Relaxed structures: GeSiO4

Films of GeSiO4 with (010) faces were cut to different thicknesses. Each has the bulk's composition, and bare surfaces. Indices refer to the conventional cell of the ordered crystal (P21212). The in-plane lattice was held at the bulk's, and all atoms relaxed.

The (010) surface of GeSiO4 (P21212), 4.7 Å film, relaxed in PBE (GPAW):
12
Lattice="5.2645 0 0 0 4.2446 0 0 0 17.0133" pbc="T T F"
O 1.393 1.011 6.5
O 3.872 1.011 6.5
Ge 0 1.502 7.433
Si 2.632 0.586 7.473
O 0 3.238 7.809
O 2.632 3.264 7.958
O 2.632 1.142 9.056
O 0 1.116 9.205
Si 2.632 2.708 9.54
Ge 0 3.624 9.58
O 1.393 3.133 10.513
O 3.872 3.133 10.513

The (010) surface of GeSiO4 (P21212), 9.4 Å film, relaxed in PBE (GPAW):
24
Lattice="5.2645 0 0 0 4.2446 0 0 0 21.7104" pbc="T T F"
O 2.924 0.718 6.383
O 0.434 1.413 6.357
Si 1.567 0.62 7.302
Ge 4.207 1.599 7.279
O 0.757 3.545 7.886
O 3.369 2.925 8.116
O 1.795 1.221 8.903
O 4.349 0.925 8.988
Ge 0.514 4.127 9.644
Si 3.15 2.139 9.684
O 4.577 2.943 10.427
O 2.047 3.294 10.449
O 0.687 0.82 11.283
O 3.218 1.172 11.261
Si 2.114 0.017 12.026
Ge 4.751 2.004 12.066
O 0.915 3.047 12.722
O 3.469 3.343 12.808
O 1.895 0.803 13.595
O 4.507 1.423 13.825
Si 3.698 2.742 14.408
Ge 1.057 3.721 14.431
O 2.341 2.84 15.327
O 4.831 3.535 15.353
